Relaxed structures: SiC

Biaxial strain was applied to SiC in the (0001) plane. Positive strain is tensile. The atoms and the rest of the lattice relaxed, so that the only stress is the imposed one.

SiC (P63mc), +0.75% biaxial strain in the (0001) plane, relaxed in LDA (VASP):
{"group": "P6_3mc", "cell": {"a": 3.089, "c": 10.022}, "sites": [["C", "2a", 0, 0, 0.0002], ["C", "2b", "1/3", "2/3", 0.2496], ["Si", "2a", 0, 0, 0.1881], ["Si", "2b", "1/3", "2/3", 0.4381]]}

SiC (P63mc), +1.5% biaxial strain in the (0001) plane, relaxed in LDA (VASP):
{"group": "P6_3mc", "cell": {"a": 3.112, "c": 10.007}, "sites": [["C", "2a", 0, 0, 0], ["C", "2b", "1/3", "2/3", 0.2493], ["Si", "2a", 0, 0, 0.1884], ["Si", "2b", "1/3", "2/3", 0.4383]]}

SiC (P63mc), +2.25% biaxial strain in the (0001) plane, relaxed in LDA (VASP):
{"group": "P6_3mc", "cell": {"a": 3.135, "c": 9.993}, "sites": [["C", "2a", 0, 0, 0.4999], ["C", "2b", "1/3", "2/3", 0.2491], ["Si", "2a", 0, 0, 0.1886], ["Si", "2b", "1/3", "2/3", 0.4385]]}

SiC (P63mc), +2.25% biaxial strain in the (0001) plane, other dimensions held, relaxed in LDA (VASP):
{"group": "P6_3mc", "cell": {"a": 3.135, "c": 10.038}, "sites": [["C", "2a", 0, 0, 0.5], ["C", "2b", "1/3", "2/3", 0.2492], ["Si", "2a", 0, 0, 0.1884], ["Si", "2b", "1/3", "2/3", 0.4384]]}
